Relaxed structures: Sc3V3Bi2

In Sc3V3Bi2 at 2 GPa, every V atom was replaced by Nb or Ta. Each began in the structure of Sc3V3Bi2, and the atoms and the lattice relaxed at 2 GPa within its symmetry.

Sc3Nb3Bi2 (Amm2), at 2 GPa, relaxed in PBE (VASP):
{"group": "Amm2", "cell": {"a": 5.014, "b": 6.133, "c": 10.844}, "sites": [["Bi", "2a", 0, 0, 0.6642], ["Bi", "2b", 0.5, 0, 0.3326], ["Nb", "2b", 0.5, 0, 0.8294], ["Nb", "4d", 0, 0.2177, 0.9256], ["Sc", "2a", 0, 0, 0.1759], ["Sc", "4e", 0.5, 0.2483, 0.0733]]}

Sc3Ta3Bi2 (Amm2), at 2 GPa, relaxed in PBE (VASP):
{"group": "Amm2", "cell": {"a": 5.012, "b": 6.193, "c": 10.777}, "sites": [["Bi", "2a", 0, 0, 0.6611], ["Bi", "2b", 0.5, 0, 0.3336], ["Sc", "2a", 0, 0, 0.1739], ["Sc", "4e", 0.5, 0.2497, 0.0761], ["Ta", "2b", 0.5, 0, 0.8338], ["Ta", "4d", 0, 0.2162, 0.9227]]}
